Relaxed structures: La2PdCuGe2

The amount of Si in La2PdCuGe2 was varied, by putting it in place of one Ge atom (next to 3 Pd) in cells of 54, 24 and 12 atoms. In each cell the atoms and the lattice relaxed.

La2PdCuGe2 (P-6m2), relaxed in WC (Quantum ESPRESSO):
{"group": "P-6m2", "cell": {"a": 4.287, "c": 8.266}, "sites": [["Cu", "1b", 0, 0, 0.5], ["Ge", "1a", 0, 0, 0], ["Ge", "1d", "1/3", "2/3", 0.5], ["La", "2i", "2/3", "1/3", 0.25], ["Pd", "1c", "1/3", "2/3", 0]]}

La2PdCuGe2 (P-6m2), relaxed in r2SCAN+D3(BJ) (our DFT code):
{"group": "P-6m2", "cell": {"a": 4.296, "c": 8.367}, "sites": [["Cu", "1b", 0, 0, 0.5], ["Ge", "1a", 0, 0, 0], ["Ge", "1d", "1/3", "2/3", 0.5], ["La", "2i", "2/3", "1/3", 0.2498], ["Pd", "1c", "1/3", "2/3", 0]]}

La2PdCuGe2 (P-6m2), relaxed in HSE06 (our DFT code):
{"group": "P-6m2", "cell": {"a": 4.332, "c": 8.392}, "sites": [["Cu", "1b", 0, 0, 0.5], ["Ge", "1a", 0, 0, 0], ["Ge", "1d", "1/3", "2/3", 0.5], ["La", "2i", "2/3", "1/3", 0.2492], ["Pd", "1c", "1/3", "2/3", 0]]}

Si substituting for Ge (next to 3 Pd) in La2PdCuGe2 (P-6m2), 5.56% Si, relaxed in r2SCAN (our DFT code):
{"group": "R3m", "cell": {"a": 12.924, "c": 25.37}, "sites": [["Cu", "3a", 0, 0, 0.0559], ["Cu", "3a", 0, 0, 0.3888], ["Cu", "3a", 0, 0, 0.722], ["Cu", "18c", 0.0001, 0.3334, 0.0555], ["Ge", "3a", 0, 0, 0.2221], ["Ge", "3a", 0, 0, 0.5556], ["Ge", "9b", 0.222, 0.111, 0.3889], ["Ge", "9b", 0.2222, 0.4444, 0.3888], ["Ge", "9b", 0.2222, 0.1111, 0.0558], ["Ge", "18c", 0.0016, 0.3341, 0.5557], ["La", "9b", 0.1108, 0.5554, 0.8063], ["La", "9b", 0.1109, 0.5554, 0.9714], ["La", "9b", 0.1109, 0.5555, 0.3051], ["La", "9b", 0.1109, 0.2219, 0.9719], ["La", "9b", 0.111, 0.5555, 0.1392], ["La", "9b", 0.111, 0.222, 0.806], ["Pd", "9b", 0.2156, 0.1078, 0.8889], ["Pd", "9b", 0.2221, 0.4442, 0.2221], ["Pd", "9b", 0.2221, 0.4442, 0.8889], ["Si", "3a", 0, 0, 0.8889]]}

Si substituting for Ge (next to 3 Pd) in La2PdCuGe2 (P-6m2), 5.56% Si, relaxed in PBEsol (our DFT code):
{"group": "R3m", "cell": {"a": 12.821, "c": 24.861}, "sites": [["Cu", "3a", 0, 0, 0.056], ["Cu", "3a", 0, 0, 0.3886], ["Cu", "3a", 0, 0, 0.7218], ["Cu", "18c", 0.0001, 0.3334, 0.0554], ["Ge", "3a", 0, 0, 0.2223], ["Ge", "3a", 0, 0, 0.5558], ["Ge", "9b", 0.222, 0.111, 0.3889], ["Ge", "9b", 0.2222, 0.4444, 0.3888], ["Ge", "9b", 0.2222, 0.4444, 0.7226], ["Ge", "18c", 0.0016, 0.3341, 0.5557], ["La", "9b", 0.1106, 0.5553, 0.8061], ["La", "9b", 0.1108, 0.5554, 0.9716], ["La", "9b", 0.1109, 0.2218, 0.9722], ["La", "9b", 0.1109, 0.2218, 0.8057], ["La", "9b", 0.111, 0.5555, 0.3054], ["La", "9b", 0.1111, 0.5555, 0.139], ["Pd", "9b", 0.2159, 0.1079, 0.8889], ["Pd", "9b", 0.2221, 0.4442, 0.2221], ["Pd", "9b", 0.2221, 0.4442, 0.8887], ["Si", "3a", 0, 0, 0.889]]}

Si substituting for Ge (next to 3 Pd) in La2PdCuGe2 (P-6m2), 5.56% Si, relaxed in r2SCAN+D3(BJ) (our DFT code):
{"group": "R3m", "cell": {"a": 12.871, "c": 25.125}, "sites": [["Cu", "3a", 0, 0, 0.0559], ["Cu", "3a", 0, 0, 0.3887], ["Cu", "3a", 0, 0, 0.7219], ["Cu", "18c", 0.0001, 0.3334, 0.0555], ["Ge", "3a", 0, 0, 0.2222], ["Ge", "3a", 0, 0, 0.5556], ["Ge", "9b", 0.222, 0.111, 0.3889], ["Ge", "9b", 0.2222, 0.4444, 0.3887], ["Ge", "9b", 0.2222, 0.1111, 0.0558], ["Ge", "18c", 0.0016, 0.3341, 0.5556], ["La", "9b", 0.1108, 0.5554, 0.8061], ["La", "9b", 0.1108, 0.5554, 0.9717], ["La", "9b", 0.1109, 0.5555, 0.3054], ["La", "9b", 0.111, 0.5555, 0.139], ["La", "9b", 0.111, 0.222, 0.9722], ["La", "9b", 0.111, 0.222, 0.8057], ["Pd", "9b", 0.2156, 0.1078, 0.8889], ["Pd", "9b", 0.2221, 0.4442, 0.2222], ["Pd", "9b", 0.2221, 0.4442, 0.8889], ["Si", "3a", 0, 0, 0.8889]]}

Si substituting for Ge (next to 3 Pd) in La2PdCuGe2 (P-6m2), 5.56% Si, relaxed in HSE06 (our DFT code):
{"group": "R3m", "cell": {"a": 12.978, "c": 25.222}, "sites": [["Cu", "3a", 0, 0, 0.056], ["Cu", "3a", 0, 0, 0.3888], ["Cu", "3a", 0, 0, 0.7218], ["Cu", "18c", 0.0001, 0.3334, 0.0555], ["Ge", "3a", 0, 0, 0.2221], ["Ge", "3a", 0, 0, 0.5556], ["Ge", "9b", 0.2221, 0.111, 0.3889], ["Ge", "9b", 0.2222, 0.4444, 0.3888], ["Ge", "9b", 0.2222, 0.4444, 0.7225], ["Ge", "18c", 0.0015, 0.334, 0.5556], ["La", "9b", 0.1108, 0.2215, 0.9716], ["La", "9b", 0.1108, 0.5554, 0.8065], ["La", "9b", 0.1108, 0.2216, 0.8063], ["La", "9b", 0.1108, 0.5554, 0.3048], ["La", "9b", 0.1109, 0.5554, 0.1395], ["La", "9b", 0.1109, 0.5554, 0.9712], ["Pd", "9b", 0.216, 0.108, 0.8889], ["Pd", "9b", 0.2221, 0.4442, 0.8889], ["Pd", "9b", 0.2221, 0.4442, 0.2222], ["Si", "3a", 0, 0, 0.8889]]}

Si substituting for Ge (next to 3 Pd) in La2PdCuGe2 (P-6m2), 12.5% Si, relaxed in r2SCAN (our DFT code):
{"group": "P-6m2", "cell": {"a": 8.596, "c": 8.482}, "sites": [["Cu", "1f", "2/3", "1/3", 0.5], ["Cu", "3k", 0.1667, 0.3333, 0.5], ["Ge", "1b", 0, 0, 0.5], ["Ge", "3j", 0.1676, 0.3353, 0], ["Ge", "3k", 0.0002, 0.5001, 0.5], ["La", "2h", "1/3", "2/3", 0.2497], ["La", "6n", 0.3334, 0.1667, 0.2491], ["Pd", "1a", 0, 0, 0], ["Pd", "3j", 0.5042, 0.0084, 0], ["Si", "1e", "2/3", "1/3", 0]]}

Si substituting for Ge (next to 3 Pd) in La2PdCuGe2 (P-6m2), 12.5% Si, relaxed in PBEsol (our DFT code):
{"group": "P-6m2", "cell": {"a": 8.526, "c": 8.317}, "sites": [["Cu", "1b", 0, 0, 0.5], ["Cu", "3k", 0, 0.5, 0.5], ["Ge", "1d", "1/3", "2/3", 0.5], ["Ge", "3j", 0.501, 0.0021, 0], ["Ge", "3k", 0.3336, 0.1668, 0.5], ["La", "2i", "2/3", "1/3", 0.2506], ["La", "6n", 0.1666, 0.3332, 0.2499], ["Pd", "1c", "1/3", "2/3", 0], ["Pd", "3j", 0.3252, 0.1626, 0], ["Si", "1a", 0, 0, 0]]}

Si substituting for Ge (next to 3 Pd) in La2PdCuGe2 (P-6m2), 12.5% Si, relaxed in r2SCAN+D3(BJ) (our DFT code):
{"group": "P-6m2", "cell": {"a": 8.562, "c": 8.398}, "sites": [["Cu", "1b", 0, 0, 0.5], ["Cu", "3k", 0.5, 0, 0.5], ["Ge", "1d", "1/3", "2/3", 0.5], ["Ge", "3j", 0.501, 0.002, 0], ["Ge", "3k", 0.3336, 0.1668, 0.5], ["La", "2i", "2/3", "1/3", 0.2504], ["La", "6n", 0.1666, 0.3332, 0.2499], ["Pd", "1c", "1/3", "2/3", 0], ["Pd", "3j", 0.325, 0.1625, 0], ["Si", "1a", 0, 0, 0]]}

Si substituting for Ge (next to 3 Pd) in La2PdCuGe2 (P-6m2), 12.5% Si, relaxed in HSE06 (our DFT code):
{"group": "P-6m2", "cell": {"a": 8.633, "c": 8.427}, "sites": [["Cu", "1f", "2/3", "1/3", 0.5], ["Cu", "3k", 0.1666, 0.3332, 0.5], ["Ge", "1b", 0, 0, 0.5], ["Ge", "3j", 0.1676, 0.3352, 0], ["Ge", "3k", 0.0002, 0.5001, 0.5], ["La", "2h", "1/3", "2/3", 0.2493], ["La", "6n", 0.3338, 0.1669, 0.2485], ["Pd", "1a", 0, 0, 0], ["Pd", "3j", 0.504, 0.008, 0], ["Si", "1e", "2/3", "1/3", 0]]}

Si substituting for Ge (next to 3 Pd) in La2PdCuGe2 (P-6m2), 25% Si, relaxed in r2SCAN (our DFT code):
12
Lattice="2.1427 3.7112 0 -4.2853 0 0 0 0 17.0052" pbc="T T T"
Si -2.143 1.237 0
Pd 0 2.474 0
La 0 0 2.111
Ge 0 2.474 4.249
Cu -2.143 1.237 4.252
La 0 0 6.383
Ge -2.143 1.237 8.503
Pd 0 2.474 8.503
La 0 0 10.623
Cu -2.143 1.237 12.753
Ge 0 2.474 12.756
La 0 0 14.894

Si substituting for Ge (next to 3 Pd) in La2PdCuGe2 (P-6m2), 25% Si, relaxed in PBEsol (our DFT code):
12
Lattice="2.1242 3.6792 0 -4.2484 0 0 0 0 16.6977" pbc="T T T"
Si -2.124 1.226 0
Pd 0 2.453 0
La 0 0 2.075
Cu -2.124 1.226 4.173
Ge 0 2.453 4.171
La 0 0 6.259
Ge -2.124 1.226 8.349
Pd 0 2.453 8.349
La 0 0 10.438
Cu -2.124 1.226 12.525
Ge 0 2.453 12.527
La 0 0 14.623

Si substituting for Ge (next to 3 Pd) in La2PdCuGe2 (P-6m2), 25% Si, relaxed in WC (Quantum ESPRESSO):
12
Lattice="2.1266 3.6834 0 -4.2532 0 0 0 0 16.7035" pbc="T T T"
Si -2.127 1.228 0
Pd 0 2.456 0
La 0 0 2.08
Cu -2.127 1.228 4.175
Ge 0 2.456 4.173
La 0 0 6.261
Ge -2.127 1.228 8.352
Pd 0 2.456 8.352
La 0 0 10.443
Cu -2.127 1.228 12.528
Ge 0 2.456 12.531
La 0 0 14.624

Si substituting for Ge (next to 3 Pd) in La2PdCuGe2 (P-6m2), 25% Si, relaxed in r2SCAN+D3(BJ) (our DFT code):
12
Lattice="2.1341 3.6964 0 -4.2682 0 0 0 0 16.8408" pbc="T T T"
Si -2.134 1.232 0
Pd 0 2.464 0
La 0 0 2.096
Cu -2.134 1.232 4.21
Ge 0 2.464 4.208
La 0 0 6.315
Ge -2.134 1.232 8.42
Pd 0 2.464 8.42
La 0 0 10.526
Cu -2.134 1.232 12.631
Ge 0 2.464 12.633
La 0 0 14.745

Si substituting for Ge (next to 3 Pd) in La2PdCuGe2 (P-6m2), 25% Si, relaxed in HSE06 (our DFT code):
12
Lattice="2.1524 3.728 0 -4.3047 0 0 0 0 16.8792" pbc="T T T"
Si -2.152 1.243 0
Pd 0 2.485 0
La 0 0 2.089
Cu -2.152 1.243 4.217
Ge 0 2.485 4.215
La 0 0 6.337
Ge -2.152 1.243 8.44
Pd 0 2.485 8.44
La 0 0 10.542
Cu -2.152 1.243 12.662
Ge 0 2.485 12.664
La 0 0 14.79
